Relaxed structures: Rh3PtGa2

One point defect at a time was put into Rh3PtGa2: Ga-on-Pt antisite; O interstitial. The perfect cell has 24 atoms. Its lattice was held, and the atoms relaxed.

Rh3PtGa2 (P2/m), relaxed in SG4 (VASP):
{"group": "P2/m", "cell": {"a": 4.519, "b": 2.83, "c": 6.541, "beta": 98.71}, "sites": [["Ga", "2n", 0.2125, 0.5, 0.3216], ["Pt", "1e", 0.5, 0.5, 0], ["Rh", "1a", 0, 0, 0], ["Rh", "2m", 0.2755, 0, 0.6488]]}

A neutral Ga-on-Pt antisite in Rh3PtGa2 (P2/m), 24-atom cell, relaxed in r2SCAN (our DFT code):
{"group": "C2/m", "cell": {"a": 9.079, "b": 11.389, "c": 7.401, "beta": 118.88}, "sites": [["Ga", "2a", 0, 0, 0], ["Ga", "4i", 0.1848, 0.5, 0.671], ["Ga", "4i", 0.1948, 0, 0.6815], ["Ga", "8j", 0.1918, 0.2483, 0.6787], ["Pt", "2b", 0, 0.5, 0], ["Pt", "4g", 0, 0.2511, 0], ["Rh", "8j", 0.064, 0.3735, 0.3503], ["Rh", "8j", 0.0702, 0.1237, 0.3521], ["Rh", "8j", 0.245, 0.123, 0.003]]}

A neutral Ga-on-Pt antisite in Rh3PtGa2 (P2/m), 24-atom cell, relaxed in PBEsol (our DFT code):
{"group": "C2/m", "cell": {"a": 9.043, "b": 11.326, "c": 7.364, "beta": 118.71}, "sites": [["Ga", "2a", 0, 0, 0], ["Ga", "4i", 0.1852, 0.5, 0.6713], ["Ga", "4i", 0.1944, 0, 0.681], ["Ga", "8j", 0.1917, 0.2483, 0.6784], ["Pt", "2b", 0, 0.5, 0], ["Pt", "4g", 0, 0.2517, 0], ["Rh", "8j", 0.0638, 0.3738, 0.3493], ["Rh", "8j", 0.0698, 0.1239, 0.3507], ["Rh", "8j", 0.2451, 0.1233, 0.003]]}

A neutral Ga-on-Pt antisite in Rh3PtGa2 (P2/m), 24-atom cell, relaxed in SG4 (VASP):
{"group": "C2/m", "cell": {"a": 9.039, "b": 11.319, "c": 7.366, "beta": 118.63}, "sites": [["Ga", "2a", 0, 0, 0], ["Ga", "4i", 0.1855, 0.5, 0.6713], ["Ga", "4i", 0.1945, 0, 0.6808], ["Ga", "8j", 0.1918, 0.2483, 0.6782], ["Pt", "2b", 0, 0.5, 0], ["Pt", "4g", 0, 0.2517, 0], ["Rh", "8j", 0.0637, 0.3738, 0.3487], ["Rh", "8j", 0.0694, 0.124, 0.35], ["Rh", "8j", 0.2454, 0.1235, 0.003]]}

A neutral O interstitial in Rh3PtGa2 (P2/m), 24-atom cell, relaxed in r2SCAN (our DFT code):
25
Lattice="-4.5395 5.6947 -0.0255 -4.5395 -5.6947 -0.0255 3.5381 0 6.5004" pbc="T T T"
Ga -4.024 1.249 1.887
Ga -4.024 4.446 1.887
Ga -3.787 -4.288 2.022
Ga -3.787 -1.407 2.022
Rh -1.596 -2.847 2.226
Rh -6.14 -0.053 2.189
Rh -1.601 0.053 2.215
Rh -1.309 2.847 2.279
O -3.269 2.847 2.5
Rh -3.87 -2.847 4.132
Rh -3.916 0.043 4.111
Rh 0.623 -0.043 4.136
Ga -1.693 -4.284 4.312
Ga -1.693 -1.411 4.312
Ga -1.591 1.373 4.341
Rh -4.134 2.847 4.32
Ga -1.591 4.321 4.341
Rh -5.542 0.031 6.34
Rh -1.03 2.847 6.309
Pt -3.258 -1.451 6.416
Pt 1.282 -1.404 6.445
Rh -1.003 -0.031 6.366
Pt -3.258 1.404 6.42
Pt 1.281 1.451 6.441
Rh -0.978 -2.847 6.471

A neutral O interstitial in Rh3PtGa2 (P2/m), 24-atom cell, relaxed in PBEsol (our DFT code):
25
Lattice="-4.5216 5.6631 -0.0174 -4.5216 -5.6631 -0.0174 3.5128 0 6.4726" pbc="T T T"
Ga -4.02 1.243 1.891
Ga -4.02 4.42 1.891
Ga -3.775 -4.265 2.023
Ga -3.775 -1.398 2.023
Rh -1.587 -2.832 2.226
Rh -6.122 -0.057 2.19
Rh -1.6 0.057 2.207
Rh -1.298 2.832 2.222
O -3.234 2.832 2.504
Rh -3.884 -2.832 4.132
Rh -3.908 0.04 4.119
Rh 0.614 -0.04 4.136
Ga -1.683 -4.256 4.302
Ga -1.683 -1.407 4.302
Ga -1.608 1.38 4.323
Rh -4.063 2.832 4.321
Ga -1.608 4.283 4.323
Rh -5.54 0.029 6.325
Rh -1.018 -0.029 6.342
Rh -1.045 2.832 6.303
Rh -0.987 -2.832 6.421
Pt -3.264 -1.442 6.401
Pt 1.259 -1.391 6.435
Pt -3.263 1.391 6.418
Pt 1.258 1.442 6.418

A neutral O interstitial in Rh3PtGa2 (P2/m), 24-atom cell, relaxed in SG4 (VASP):
25
Lattice="-4.5194 5.6597 -0.015 -4.5194 -5.6597 -0.015 3.5076 0 6.4772" pbc="T T T"
Ga -4.016 1.241 1.898
Ga -4.016 4.419 1.898
Ga -3.774 -4.262 2.028
Ga -3.774 -1.398 2.028
Rh -1.587 -2.83 2.227
Rh -6.12 -0.058 2.193
Rh -1.601 0.058 2.208
Rh -1.299 2.83 2.208
O -3.232 2.83 2.508
Rh -3.894 -2.83 4.142
Rh -3.91 0.039 4.131
Rh 0.61 -0.039 4.146
Ga -1.683 -4.253 4.307
Ga -1.683 -1.407 4.307
Ga -1.616 1.384 4.326
Rh -4.046 2.83 4.33
Ga -1.616 4.276 4.326
Rh -5.541 0.029 6.335
Rh -1.022 -0.029 6.35
Rh -1.049 2.83 6.316
Rh -0.988 -2.83 6.42
Pt -3.267 -1.442 6.408
Pt 1.255 -1.388 6.444
Pt -3.265 1.388 6.429
Pt 1.252 1.442 6.423
